Relaxed structures: HfZrN2

Biaxial strain was applied to HfZrN2 in the (010) plane. Positive strain is tensile. Indices refer to the conventional cell of the ordered crystal (Pmma). On the hexagonal axes of the simpler crystal in which Zr and Hf aren't told apart, (010) is of the type {11-20}. The atoms and the rest of the lattice relaxed, so that the only stress is the imposed one.

HfZrN2 (Pmma), -1.2% biaxial strain in the (010) plane, relaxed in r2SCAN (VASP):
{"group": "Pmma", "cell": {"a": 5.387, "b": 3.181, "c": 5.408}, "sites": [["Hf", "2e", 0.25, 0, 0.3324], ["N", "2a", 0, 0, 0], ["N", "2d", 0, 0.5, 0.5], ["Zr", "2f", 0.25, 0.5, 0.8333]]}

HfZrN2 (Pmma), -1.2% biaxial strain in the (010) plane, relaxed in PBE (VASP):
{"group": "Pmma", "cell": {"a": 5.404, "b": 3.192, "c": 5.427}, "sites": [["Hf", "2e", 0.25, 0, 0.3325], ["N", "2a", 0, 0, 0], ["N", "2d", 0, 0.5, 0.5], ["Zr", "2f", 0.25, 0.5, 0.8334]]}

HfZrN2 (Pmma), -2.4% biaxial strain in the (010) plane, relaxed in r2SCAN (VASP):
{"group": "Pmma", "cell": {"a": 5.321, "b": 3.204, "c": 5.342}, "sites": [["Hf", "2e", 0.25, 0, 0.3324], ["N", "2a", 0, 0, 0], ["N", "2d", 0, 0.5, 0.5], ["Zr", "2f", 0.25, 0.5, 0.8333]]}

HfZrN2 (Pmma), -2.4% biaxial strain in the (010) plane, relaxed in PBE (VASP):
{"group": "Pmma", "cell": {"a": 5.338, "b": 3.216, "c": 5.361}, "sites": [["Hf", "2e", 0.25, 0, 0.3325], ["N", "2a", 0, 0, 0], ["N", "2d", 0, 0.5, 0.5], ["Zr", "2f", 0.25, 0.5, 0.8335]]}

HfZrN2 (Pmma), -3.6% biaxial strain in the (010) plane, relaxed in r2SCAN (VASP):
{"group": "Pmma", "cell": {"a": 5.256, "b": 3.229, "c": 5.277}, "sites": [["Hf", "2e", 0.25, 0, 0.3326], ["N", "2a", 0, 0, 0], ["N", "2d", 0, 0.5, 0.5], ["Zr", "2f", 0.25, 0.5, 0.8336]]}

HfZrN2 (Pmma), -3.6% biaxial strain in the (010) plane, relaxed in PBE (VASP):
{"group": "Pmma", "cell": {"a": 5.273, "b": 3.241, "c": 5.295}, "sites": [["Hf", "2e", 0.25, 0, 0.3329], ["N", "2a", 0, 0, 0], ["N", "2d", 0, 0.5, 0.5], ["Zr", "2f", 0.25, 0.5, 0.8338]]}

HfZrN2 (Pmma), -3.6% biaxial strain in the (010) plane, other dimensions held, relaxed in r2SCAN (VASP):
{"group": "Pmma", "cell": {"a": 5.256, "b": 3.16, "c": 5.277}, "sites": [["Hf", "2e", 0.25, 0, 0.3333], ["N", "2a", 0, 0, 0], ["N", "2d", 0, 0.5, 0.5], ["Zr", "2f", 0.25, 0.5, 0.834]]}

HfZrN2 (Pmma), -3.6% biaxial strain in the (010) plane, other dimensions held, relaxed in PBE (VASP):
{"group": "Pmma", "cell": {"a": 5.273, "b": 3.171, "c": 5.295}, "sites": [["Hf", "2e", 0.25, 0, 0.3334], ["N", "2a", 0, 0, 0], ["N", "2d", 0, 0.5, 0.5], ["Zr", "2f", 0.25, 0.5, 0.8342]]}
